Relaxed structures: Ta7Mo

Films of Ta7Mo with (100) faces were cut to different thicknesses. Each has the bulk's composition, and bare surfaces. Indices refer to the conventional cell of the ordered crystal (I4/mmm). On the cubic axes of the simpler crystal in which Mo and Ta aren't told apart, (100) is of the type {110}. The in-plane lattice was held at the bulk's, and all atoms relaxed.

Ta7Mo (I4/mmm), relaxed in r2SCAN+rVV10:
{"group": "I4/mmm", "cell": {"a": 4.628, "c": 13.096}, "sites": [["Mo", "2b", 0, 0, 0.5], ["Ta", "2a", 0, 0, 0], ["Ta", "4e", 0, 0, 0.2477], ["Ta", "8g", 0, 0.5, 0.1222]]}

The (100) surface of Ta7Mo (I4/mmm), 4.6 Å film, relaxed in r2SCAN:
16
Lattice="13.1291 0 0 0 4.642 0 0 0 15.303" pbc="T T F"
Ta 6.565 2.321 6.45
Ta 1.561 0 6.62
Ta 4.929 0 6.567
Ta 8.2 0 6.567
Ta 11.568 0 6.62
Ta 3.287 2.321 6.606
Ta 9.842 2.321 6.606
Mo 0 2.321 6.744
Mo 6.565 0 8.559
Ta 3.277 0 8.697
Ta 9.852 0 8.697
Ta 1.635 2.321 8.736
Ta 5.003 2.321 8.684
Ta 8.126 2.321 8.684
Ta 11.494 2.321 8.736
Ta 0 0 8.853

The (100) surface of Ta7Mo (I4/mmm), 4.6 Å film, relaxed in PBEsol:
16
Lattice="13.0579 0 0 0 4.6061 0 0 0 15.303" pbc="T T F"
Ta 6.529 2.303 6.472
Ta 1.562 0 6.632
Ta 4.885 0 6.57
Ta 8.173 0 6.57
Ta 11.495 0 6.632
Ta 3.262 2.303 6.595
Ta 9.796 2.303 6.595
Mo 0 2.303 6.775
Mo 6.529 0 8.528
Ta 3.267 0 8.708
Ta 9.791 0 8.708
Ta 1.644 2.303 8.733
Ta 4.966 2.303 8.671
Ta 8.091 2.303 8.671
Ta 11.414 2.303 8.733
Ta 0 0 8.831

The (100) surface of Ta7Mo (I4/mmm), 4.6 Å film, relaxed in r2SCAN+rVV10:
16
Lattice="13.0942 0 0 0 4.6279 0 0 0 15.303" pbc="T T F"
Ta 6.547 2.314 6.452
Ta 1.557 0 6.616
Ta 4.916 0 6.562
Ta 8.178 0 6.562
Ta 11.538 0 6.616
Ta 3.277 2.314 6.61
Ta 9.817 2.314 6.61
Mo 0 2.314 6.739
Mo 6.547 0 8.564
Ta 3.27 0 8.693
Ta 9.824 0 8.693
Ta 1.631 2.314 8.741
Ta 4.99 2.314 8.688
Ta 8.104 2.314 8.688
Ta 11.463 2.314 8.741
Ta 0 0 8.851

The (100) surface of Ta7Mo (I4/mmm), 6.9 Å film, relaxed in r2SCAN:
24
Lattice="13.1291 0 0 0 4.642 0 0 0 17.6061" pbc="T T F"
Ta 3.337 2.321 6.543
Ta 6.565 2.321 6.486
Ta 9.792 2.321 6.543
Ta 1.573 0 6.555
Ta 4.933 0 6.576
Ta 8.196 0 6.576
Ta 11.556 0 6.555
Mo 0 2.321 6.584
Ta 0 0 8.803
Ta 3.249 0 8.803
Mo 6.565 0 8.803
Ta 9.88 0 8.803
Ta 1.63 2.321 8.803
Ta 4.966 2.321 8.803
Ta 8.163 2.321 8.803
Ta 11.499 2.321 8.803
Ta 4.933 0 11.03
Ta 8.196 0 11.03
Mo 0 2.321 11.023
Ta 1.573 0 11.051
Ta 11.556 0 11.051
Ta 3.337 2.321 11.063
Ta 6.565 2.321 11.12
Ta 9.792 2.321 11.063

The (100) surface of Ta7Mo (I4/mmm), 6.9 Å film, relaxed in PBEsol:
24
Lattice="13.0579 0 0 0 4.6061 0 0 0 17.6061" pbc="T T F"
Ta 6.529 2.303 6.51
Ta 1.572 0 6.558
Ta 4.91 0 6.584
Ta 8.148 0 6.584
Ta 11.486 0 6.558
Mo 0 2.303 6.605
Ta 3.304 2.303 6.553
Ta 9.754 2.303 6.553
Ta 0 0 8.803
Ta 3.234 0 8.803
Mo 6.529 0 8.803
Ta 9.824 0 8.803
Ta 1.624 2.303 8.803
Ta 4.933 2.303 8.803
Ta 8.125 2.303 8.803
Ta 11.433 2.303 8.803
Ta 1.572 0 11.048
Ta 4.91 0 11.023
Ta 8.148 0 11.023
Ta 11.486 0 11.048
Mo 0 2.303 11.001
Ta 3.304 2.303 11.053
Ta 6.529 2.303 11.096
Ta 9.754 2.303 11.053

The (100) surface of Ta7Mo (I4/mmm), 6.9 Å film, relaxed in r2SCAN+rVV10:
24
Lattice="13.0942 0 0 0 4.6279 0 0 0 17.6061" pbc="T T F"
Ta 3.323 2.314 6.544
Ta 6.547 2.314 6.489
Ta 9.771 2.314 6.544
Ta 1.571 0 6.555
Ta 4.92 0 6.577
Ta 8.174 0 6.577
Ta 11.523 0 6.555
Mo 0 2.314 6.586
Ta 0 0 8.803
Ta 3.241 0 8.803
Mo 6.547 0 8.803
Ta 9.853 0 8.803
Ta 1.626 2.314 8.803
Ta 4.952 2.314 8.803
Ta 8.142 2.314 8.803
Ta 11.468 2.314 8.803
Ta 4.92 0 11.029
Ta 8.174 0 11.029
Mo 0 2.314 11.02
Ta 1.571 0 11.051
Ta 11.523 0 11.051
Ta 3.323 2.314 11.062
Ta 6.547 2.314 11.117
Ta 9.771 2.314 11.062

The (100) surface of Ta7Mo (I4/mmm), 9.2 Å film, relaxed in r2SCAN:
32
Lattice="13.1291 0 0 0 4.642 0 0 0 19.9091" pbc="T T F"
Ta 6.565 2.321 6.475
Ta 1.57 0 6.589
Ta 4.96 0 6.595
Ta 8.169 0 6.595
Ta 11.559 0 6.589
Mo 0 2.321 6.63
Ta 3.324 2.321 6.586
Ta 9.805 2.321 6.586
Ta 0 0 8.824
Ta 3.246 0 8.787
Mo 6.565 0 8.767
Ta 9.883 0 8.787
Ta 1.613 2.321 8.809
Ta 4.958 2.321 8.776
Ta 8.171 2.321 8.776
Ta 11.516 2.321 8.809
Ta 1.607 0 11.133
Ta 4.952 0 11.1
Ta 8.177 0 11.1
Ta 11.522 0 11.133
Mo 0 2.321 11.142
Ta 3.319 2.321 11.122
Ta 6.565 2.321 11.085
Ta 9.81 2.321 11.122
Ta 3.24 0 13.323
Mo 6.565 0 13.279
Ta 9.889 0 13.323
Ta 1.604 2.321 13.314
Ta 4.995 2.321 13.32
Ta 8.134 2.321 13.32
Ta 11.525 2.321 13.314
Ta 0 0 13.434

The (100) surface of Ta7Mo (I4/mmm), 9.2 Å film, relaxed in PBEsol:
32
Lattice="13.0579 0 0 0 4.6061 0 0 0 19.9091" pbc="T T F"
Ta 6.529 2.303 6.51
Ta 1.568 0 6.603
Ta 4.928 0 6.613
Ta 8.13 0 6.613
Ta 11.489 0 6.603
Ta 3.295 2.303 6.605
Ta 9.763 2.303 6.605
Mo 0 2.303 6.661
Ta 0 0 8.828
Ta 3.231 0 8.794
Mo 6.529 0 8.772
Ta 9.827 0 8.794
Ta 1.609 2.303 8.818
Ta 4.926 2.303 8.784
Ta 8.132 2.303 8.784
Ta 11.449 2.303 8.818
Ta 1.603 0 11.126
Ta 4.92 0 11.091
Ta 8.138 0 11.091
Ta 11.455 0 11.126
Mo 0 2.303 11.137
Ta 3.298 2.303 11.115
Ta 6.529 2.303 11.081
Ta 9.76 2.303 11.115
Mo 6.529 0 13.248
Ta 3.234 0 13.304
Ta 9.824 0 13.304
Ta 1.601 2.303 13.296
Ta 4.961 2.303 13.306
Ta 8.097 2.303 13.306
Ta 11.457 2.303 13.296
Ta 0 0 13.399

The (100) surface of Ta7Mo (I4/mmm), 9.2 Å film, relaxed in r2SCAN+rVV10:
32
Lattice="13.0942 0 0 0 4.6279 0 0 0 19.9091" pbc="T T F"
Ta 6.547 2.314 6.479
Ta 1.568 0 6.587
Ta 4.944 0 6.595
Ta 8.15 0 6.595
Ta 11.526 0 6.587
Mo 0 2.314 6.632
Ta 3.312 2.314 6.583
Ta 9.782 2.314 6.583
Ta 0 0 8.825
Ta 3.238 0 8.794
Mo 6.547 0 8.775
Ta 9.856 0 8.794
Ta 1.61 2.314 8.814
Ta 4.945 2.314 8.781
Ta 8.15 2.314 8.781
Ta 11.485 2.314 8.814
Ta 1.603 0 11.128
Ta 4.938 0 11.095
Ta 8.157 0 11.095
Ta 11.492 0 11.128
Mo 0 2.314 11.134
Ta 3.309 2.314 11.115
Ta 6.547 2.314 11.084
Ta 9.785 2.314 11.115
Ta 3.235 0 13.326
Mo 6.547 0 13.277
Ta 9.859 0 13.326
Ta 1.603 2.314 13.314
Ta 4.979 2.314 13.323
Ta 8.115 2.314 13.323
Ta 11.491 2.314 13.314
Ta 0 0 13.431

The (100) surface of Ta7Mo (I4/mmm), 11.5 Å film, relaxed in r2SCAN:
40
Lattice="13.1291 0 0 0 4.642 0 0 0 22.2122" pbc="T T F"
Ta 6.565 2.321 6.482
Ta 1.571 0 6.556
Ta 4.958 0 6.583
Ta 8.172 0 6.583
Ta 11.558 0 6.556
Mo 0 2.321 6.626
Ta 3.323 2.321 6.57
Ta 9.806 2.321 6.57
Ta 0 0 8.788
Ta 3.251 0 8.785
Mo 6.565 0 8.786
Ta 9.878 0 8.785
Ta 1.616 2.321 8.803
Ta 4.966 2.321 8.778
Ta 8.163 2.321 8.778
Ta 11.513 2.321 8.803
Ta 1.603 0 11.106
Ta 4.964 0 11.106
Ta 8.165 0 11.106
Ta 11.526 0 11.106
Mo 0 2.321 11.106
Ta 3.319 2.321 11.106
Ta 6.565 2.321 11.106
Ta 9.81 2.321 11.106
Ta 0 0 13.424
Ta 3.251 0 13.427
Mo 6.565 0 13.426
Ta 9.878 0 13.427
Ta 1.616 2.321 13.409
Ta 4.966 2.321 13.435
Ta 8.163 2.321 13.435
Ta 11.513 2.321 13.409
Ta 4.958 0 15.629
Ta 8.172 0 15.629
Mo 0 2.321 15.587
Ta 3.323 2.321 15.642
Ta 9.806 2.321 15.642
Ta 1.571 0 15.657
Ta 11.558 0 15.657
Ta 6.565 2.321 15.73

The (100) surface of Ta7Mo (I4/mmm), 11.5 Å film, relaxed in PBEsol:
40
Lattice="13.0579 0 0 0 4.6061 0 0 0 22.2122" pbc="T T F"
Ta 6.529 2.303 6.529
Ta 1.569 0 6.584
Ta 4.928 0 6.614
Ta 8.13 0 6.614
Ta 11.489 0 6.584
Ta 3.292 2.303 6.599
Ta 9.765 2.303 6.599
Mo 0 2.303 6.663
Ta 0 0 8.809
Ta 3.238 0 8.805
Mo 6.529 0 8.808
Ta 9.82 0 8.805
Ta 1.614 2.303 8.825
Ta 4.934 2.303 8.799
Ta 8.124 2.303 8.799
Ta 11.444 2.303 8.825
Ta 1.6 0 11.106
Ta 4.929 0 11.106
Ta 8.129 0 11.106
Ta 11.457 0 11.106
Mo 0 2.303 11.106
Ta 3.295 2.303 11.106
Ta 6.529 2.303 11.106
Ta 9.763 2.303 11.106
Ta 0 0 13.403
Ta 3.238 0 13.407
Mo 6.529 0 13.405
Ta 9.82 0 13.407
Ta 1.614 2.303 13.387
Ta 4.934 2.303 13.413
Ta 8.124 2.303 13.413
Ta 11.444 2.303 13.387
Mo 0 2.303 15.549
Ta 1.569 0 15.628
Ta 4.928 0 15.598
Ta 8.13 0 15.598
Ta 11.489 0 15.628
Ta 3.292 2.303 15.614
Ta 9.765 2.303 15.614
Ta 6.529 2.303 15.683

The (100) surface of Ta7Mo (I4/mmm), 11.5 Å film, relaxed in r2SCAN+rVV10:
40
Lattice="13.0942 0 0 0 4.6279 0 0 0 22.2122" pbc="T T F"
Ta 6.547 2.314 6.488
Ta 1.569 0 6.561
Ta 4.941 0 6.588
Ta 8.153 0 6.588
Ta 11.525 0 6.561
Mo 0 2.314 6.631
Ta 3.313 2.314 6.573
Ta 9.781 2.314 6.573
Ta 0 0 8.796
Ta 3.244 0 8.795
Mo 6.547 0 8.793
Ta 9.85 0 8.795
Ta 1.614 2.314 8.811
Ta 4.953 2.314 8.785
Ta 8.142 2.314 8.785
Ta 11.481 2.314 8.811
Ta 1.6 0 11.106
Ta 4.951 0 11.106
Ta 8.143 0 11.106
Ta 11.494 0 11.106
Mo 0 2.314 11.106
Ta 3.311 2.314 11.106
Ta 6.547 2.314 11.106
Ta 9.784 2.314 11.106
Ta 0 0 13.416
Ta 3.244 0 13.417
Mo 6.547 0 13.419
Ta 9.85 0 13.417
Ta 1.614 2.314 13.401
Ta 4.953 2.314 13.427
Ta 8.142 2.314 13.427
Ta 11.481 2.314 13.401
Ta 4.941 0 15.625
Ta 8.153 0 15.625
Mo 0 2.314 15.581
Ta 3.313 2.314 15.639
Ta 9.781 2.314 15.639
Ta 1.569 0 15.651
Ta 11.525 0 15.651
Ta 6.547 2.314 15.724
